Relaxed structures: ZrTi3Si8

A uniaxial stress strained ZrTi3Si8 along [100]. Positive strain is tensile. Indices refer to the conventional cell of the ordered crystal (C222). The atoms and the rest of the lattice relaxed, so that the only stress is the imposed one.

ZrTi3Si8 (C222), relaxed in PBEsol (GPAW):
{"group": "C222", "cell": {"a": 8.302, "b": 8.634, "c": 4.841}, "sites": [["Si", "4e", 0.169, 0, 0], ["Si", "4f", 0.1573, 0.5, 0.5], ["Si", "8l", 0.089, 0.2555, 0.2434], ["Ti", "2b", 0, 0.5, 0], ["Ti", "4k", 0.25, 0.25, 0.7481], ["Zr", "2d", 0, 0, 0.5]]}

ZrTi3Si8 (C222), -2% uniaxial strain along [100], relaxed in PBEsol (GPAW):
{"group": "C222", "cell": {"a": 8.136, "b": 8.644, "c": 4.85}, "sites": [["Si", "4e", 0.1682, 0, 0], ["Si", "4f", 0.1571, 0.5, 0.5], ["Si", "8l", 0.0887, 0.2555, 0.2436], ["Ti", "2b", 0, 0.5, 0], ["Ti", "4k", 0.25, 0.25, 0.7484], ["Zr", "2d", 0, 0, 0.5]]}

ZrTi3Si8 (C222), -1% uniaxial strain along [100], relaxed in PBEsol (GPAW):
{"group": "C222", "cell": {"a": 8.219, "b": 8.639, "c": 4.845}, "sites": [["Si", "4e", 0.1686, 0, 0], ["Si", "4f", 0.1572, 0.5, 0.5], ["Si", "8l", 0.0888, 0.2555, 0.2435], ["Ti", "2b", 0, 0.5, 0], ["Ti", "4k", 0.25, 0.25, 0.7482], ["Zr", "2d", 0, 0, 0.5]]}

ZrTi3Si8 (C222), +1% uniaxial strain along [100], relaxed in PBEsol (GPAW):
{"group": "C222", "cell": {"a": 8.385, "b": 8.628, "c": 4.837}, "sites": [["Si", "4e", 0.1695, 0, 0], ["Si", "4f", 0.1575, 0.5, 0.5], ["Si", "8l", 0.0892, 0.2554, 0.2433], ["Ti", "2b", 0, 0.5, 0], ["Ti", "4k", 0.25, 0.25, 0.7479], ["Zr", "2d", 0, 0, 0.5]]}

ZrTi3Si8 (C222), +2% uniaxial strain along [100], relaxed in PBEsol (GPAW):
{"group": "C222", "cell": {"a": 8.469, "b": 8.623, "c": 4.834}, "sites": [["Si", "4e", 0.17, 0, 0], ["Si", "4f", 0.1575, 0.5, 0.5], ["Si", "8l", 0.0894, 0.2554, 0.2432], ["Ti", "2b", 0, 0.5, 0], ["Ti", "4k", 0.25, 0.25, 0.7477], ["Zr", "2d", 0, 0, 0.5]]}

ZrTi3Si8 (C222), +2% uniaxial strain along [100], other dimensions held, relaxed in PBEsol (GPAW):
{"group": "C222", "cell": {"a": 8.469, "b": 8.634, "c": 4.841}, "sites": [["Si", "4e", 0.1699, 0, 0], ["Si", "4f", 0.1575, 0.5, 0.5], ["Si", "8l", 0.0894, 0.2554, 0.2432], ["Ti", "2b", 0, 0.5, 0], ["Ti", "4k", 0.25, 0.25, 0.7477], ["Zr", "2d", 0, 0, 0.5]]}
